Relaxed structures: Si4C3Ge

In Si4C3Ge, one C atom in 12 (site 1 of 2) was replaced by B, N or P. All runs used one cell of 32 atoms, in which the atoms and the lattice relaxed.

Si4C3Ge (I-42m), relaxed in PBE (GPAW):
{"group": "I-42m", "cell": {"a": 4.707, "c": 9.278}, "sites": [["C", "2b", 0, 0, 0.5], ["C", "4d", 0, 0.5, 0.25], ["Ge", "2a", 0, 0, 0], ["Si", "8i", 0.2177, 0.2177, 0.3634]]}

B substituting for C (site 1 of 2) in Si4C3Ge (I-42m), 1 in 12, relaxed in PBE (GPAW):
{"group": "I-4", "cell": {"a": 6.655, "c": 18.756}, "sites": [["B", "2b", 0, 0, 0.5], ["C", "2a", 0, 0, 0], ["C", "2c", 0, 0.5, 0.25], ["C", "2d", 0, 0.5, 0.75], ["C", "4e", 0, 0, 0.2519], ["C", "4f", 0, 0.5, 0.0003], ["C", "8g", 0.2445, 0.754, 0.1268], ["Ge", "8g", 0.2487, 0.7502, 0.3754], ["Si", "8g", 0.0293, 0.7529, 0.195], ["Si", "8g", 0.0324, 0.2505, 0.9438], ["Si", "8g", 0.0337, 0.7487, 0.6929], ["Si", "8g", 0.038, 0.255, 0.4429]]}

N substituting for C (site 1 of 2) in Si4C3Ge (I-42m), 1 in 12, relaxed in PBE (GPAW):
{"group": "I-4", "cell": {"a": 6.675, "c": 18.35}, "sites": [["C", "2a", 0, 0, 0], ["C", "2c", 0, 0.5, 0.25], ["C", "2d", 0, 0.5, 0.75], ["C", "4e", 0, 0, 0.2486], ["C", "4f", 0, 0.5, 0.5006], ["C", "8g", 0.2479, 0.2483, 0.3756], ["Ge", "8g", 0.2475, 0.2506, 0.6246], ["N", "2b", 0, 0, 0.5], ["Si", "8g", 0.0322, 0.2534, 0.4437], ["Si", "8g", 0.0328, 0.7479, 0.1929], ["Si", "8g", 0.0335, 0.7508, 0.6944], ["Si", "8g", 0.0342, 0.2496, 0.9438]]}

P substituting for C (site 1 of 2) in Si4C3Ge (I-42m), 1 in 12, relaxed in PBE (GPAW):
{"group": "I-4", "cell": {"a": 6.762, "c": 18.542}, "sites": [["C", "2a", 0, 0, 0], ["C", "2c", 0, 0.5, 0.25], ["C", "2d", 0, 0.5, 0.75], ["C", "4e", 0, 0, 0.253], ["C", "4f", 0, 0.5, 0.0003], ["C", "8g", 0.2415, 0.2418, 0.8723], ["Ge", "8g", 0.2468, 0.7482, 0.8738], ["P", "2b", 0, 0, 0.5], ["Si", "8g", 0.0283, 0.7553, 0.1966], ["Si", "8g", 0.032, 0.2475, 0.9441], ["Si", "8g", 0.0358, 0.7485, 0.6934], ["Si", "8g", 0.0396, 0.2803, 0.4352]]}
